Relaxed structures: MgSiAs2

In MgSiAs2, one Mg atom in 16 was replaced by Ca, Au or Bi. All runs used one cell of 64 atoms, in which the atoms and the lattice relaxed.

Ca substituting for Mg in MgSiAs2 (I-42d), 1 in 16, relaxed in r2SCAN:
{"group": "I-4", "cell": {"a": 11.922, "c": 21.231}, "sites": [["As", "8g", 0.1053, 0.8743, 0.0621], ["As", "8g", 0.1055, 0.3745, 0.5639], ["As", "8g", 0.1066, 0.8768, 0.5622], ["As", "8g", 0.1068, 0.3749, 0.0611], ["As", "8g", 0.1214, 0.6404, 0.1867], ["As", "8g", 0.125, 0.1452, 0.1874], ["As", "8g", 0.1251, 0.1427, 0.6883], ["As", "8g", 0.1345, 0.6526, 0.6836], ["Ca", "2d", 0, 0.5, 0.75], ["Mg", "2c", 0, 0.5, 0.25], ["Mg", "4e", 0, 0, 0.249], ["Mg", "8g", 0.0003, 0.7524, 0.8759], ["Mg", "8g", 0.0008, 0.7496, 0.3752], ["Mg", "8g", 0.2489, 0.2505, 0.4995], ["Si", "2a", 0, 0, 0], ["Si", "2b", 0, 0, 0.5], ["Si", "4f", 0, 0.5, 0.5011], ["Si", "8g", 0.001, 0.251, 0.1244], ["Si", "8g", 0.0011, 0.753, 0.6249], ["Si", "8g", 0.2457, 0.7461, 0.2493]]}

Ca substituting for Mg in MgSiAs2 (I-42d), 1 in 16, relaxed in PBEsol:
{"group": "I-4", "cell": {"a": 11.963, "c": 20.978}, "sites": [["As", "8g", 0.1052, 0.8745, 0.0622], ["As", "8g", 0.1054, 0.3745, 0.5639], ["As", "8g", 0.1065, 0.8768, 0.5623], ["As", "8g", 0.1068, 0.3748, 0.0609], ["As", "8g", 0.1213, 0.6404, 0.1866], ["As", "8g", 0.1251, 0.1427, 0.6885], ["As", "8g", 0.1252, 0.1454, 0.1874], ["As", "8g", 0.1341, 0.6524, 0.6838], ["Ca", "2d", 0, 0.5, 0.75], ["Mg", "2c", 0, 0.5, 0.25], ["Mg", "4e", 0, 0, 0.2488], ["Mg", "8g", 0.0005, 0.7522, 0.8759], ["Mg", "8g", 0.001, 0.7496, 0.3752], ["Mg", "8g", 0.2489, 0.2505, 0.4992], ["Si", "2a", 0, 0, 0], ["Si", "2b", 0, 0, 0.5], ["Si", "4f", 0, 0.5, 0.5012], ["Si", "8g", 0.001, 0.7529, 0.625], ["Si", "8g", 0.0011, 0.251, 0.1243], ["Si", "8g", 0.2454, 0.746, 0.2492]]}

Au substituting for Mg in MgSiAs2 (I-42d), 1 in 16, spin-polarized, relaxed in r2SCAN:
{"group": "I-4", "cell": {"a": 11.84, "c": 21.296}, "sites": [["As", "8g", 0.1058, 0.3746, 0.0621], ["As", "8g", 0.106, 0.8737, 0.5628], ["As", "8g", 0.1066, 0.3748, 0.5629], ["As", "8g", 0.1087, 0.8764, 0.063], ["As", "8g", 0.1236, 0.1438, 0.1871], ["As", "8g", 0.1239, 0.6423, 0.691], ["As", "8g", 0.1255, 0.6426, 0.1869], ["As", "8g", 0.1259, 0.1427, 0.6876], ["Au", "2d", 0, 0.5, 0.75], ["Mg", "2c", 0, 0.5, 0.25], ["Mg", "4e", 0, 0, 0.2499], ["Mg", "8g", 0.0004, 0.7501, 0.376], ["Mg", "8g", 0.0013, 0.7472, 0.8729], ["Mg", "8g", 0.2499, 0.25, 0.5001], ["Si", "2a", 0, 0, 0], ["Si", "2b", 0, 0, 0.5], ["Si", "4f", 0, 0.5, 0.5006], ["Si", "8g", 0.0007, 0.2509, 0.6265], ["Si", "8g", 0.0013, 0.7502, 0.1244], ["Si", "8g", 0.2481, 0.2507, 0.2493]]}

Au substituting for Mg in MgSiAs2 (I-42d), 1 in 16, spin-polarized, relaxed in PBEsol:
{"group": "I-4", "cell": {"a": 11.864, "c": 21.107}, "sites": [["As", "8g", 0.1055, 0.8732, 0.5628], ["As", "8g", 0.1058, 0.3745, 0.0621], ["As", "8g", 0.1068, 0.3747, 0.5625], ["As", "8g", 0.1089, 0.8768, 0.0632], ["As", "8g", 0.1227, 0.6412, 0.6912], ["As", "8g", 0.1236, 0.1437, 0.1872], ["As", "8g", 0.1258, 0.6427, 0.1867], ["As", "8g", 0.1261, 0.1429, 0.6877], ["Au", "2d", 0, 0.5, 0.75], ["Mg", "2c", 0, 0.5, 0.25], ["Mg", "4e", 0, 0, 0.2502], ["Mg", "8g", 0.0004, 0.7505, 0.3763], ["Mg", "8g", 0.0015, 0.7468, 0.8727], ["Mg", "8g", 0.2498, 0.25, 0.9999], ["Si", "2a", 0, 0, 0], ["Si", "2b", 0, 0, 0.5], ["Si", "4f", 0, 0.5, 0.5005], ["Si", "8g", 0.001, 0.2514, 0.6266], ["Si", "8g", 0.0014, 0.7504, 0.1245], ["Si", "8g", 0.2484, 0.2502, 0.2496]]}

Bi substituting for Mg in MgSiAs2 (I-42d), 1 in 16, relaxed in r2SCAN:
{"group": "I-4", "cell": {"a": 11.949, "c": 21.159}, "sites": [["As", "8g", 0.1056, 0.8762, 0.563], ["As", "8g", 0.1061, 0.8755, 0.0628], ["As", "8g", 0.1062, 0.3742, 0.5629], ["As", "8g", 0.1069, 0.3744, 0.0604], ["As", "8g", 0.1203, 0.6387, 0.1859], ["As", "8g", 0.1239, 0.1458, 0.1872], ["As", "8g", 0.1262, 0.1425, 0.6888], ["As", "8g", 0.1372, 0.6553, 0.6834], ["Bi", "2d", 0, 0.5, 0.75], ["Mg", "2c", 0, 0.5, 0.25], ["Mg", "4e", 0, 0, 0.249], ["Mg", "8g", 0.0014, 0.7495, 0.3758], ["Mg", "8g", 0.0026, 0.7511, 0.8753], ["Mg", "8g", 0.2492, 0.2503, 0.4984], ["Si", "2a", 0, 0, 0], ["Si", "2b", 0, 0, 0.5], ["Si", "4f", 0, 0.5, 0.501], ["Si", "8g", 0.0007, 0.2511, 0.1238], ["Si", "8g", 0.0017, 0.2474, 0.6253], ["Si", "8g", 0.2427, 0.2563, 0.2503]]}

Bi substituting for Mg in MgSiAs2 (I-42d), 1 in 16, relaxed in PBEsol:
{"group": "I-4", "cell": {"a": 11.983, "c": 20.913}, "sites": [["As", "8g", 0.105, 0.8762, 0.5634], ["As", "8g", 0.1058, 0.876, 0.0632], ["As", "8g", 0.1065, 0.3737, 0.5621], ["As", "8g", 0.1072, 0.374, 0.0603], ["As", "8g", 0.1205, 0.6388, 0.1856], ["As", "8g", 0.124, 0.1458, 0.1876], ["As", "8g", 0.1263, 0.1429, 0.6891], ["As", "8g", 0.1368, 0.6543, 0.6827], ["Bi", "2d", 0, 0.5, 0.75], ["Mg", "2c", 0, 0.5, 0.25], ["Mg", "4e", 0, 0, 0.2491], ["Mg", "8g", 0.0018, 0.7497, 0.3759], ["Mg", "8g", 0.0038, 0.7511, 0.8756], ["Mg", "8g", 0.2494, 0.25, 0.4972], ["Si", "2a", 0, 0, 0], ["Si", "2b", 0, 0, 0.5], ["Si", "4f", 0, 0.5, 0.5007], ["Si", "8g", 0.0011, 0.251, 0.1239], ["Si", "8g", 0.0026, 0.2479, 0.6252], ["Si", "8g", 0.2431, 0.2561, 0.2507]]}
